Relaxed structures: VMn2Al

The Al and V atoms of VMn2Al were arranged in different patterns on the sites that they share. All patterns used one cell of 16 atoms with 8 of these sites, and the atoms and the lattice relaxed.

VMn2Al (P4/mmm), spin-polarized, relaxed in PBE (VASP) (doubtful):
{"group": "P4/mmm", "cell": {"a": 4.061, "c": 2.989}, "sites": [["Al", "1a", 0, 0, 0], ["Mn", "2e", 0, 0.5, 0.5], ["V", "1c", 0.5, 0.5, 0]]}
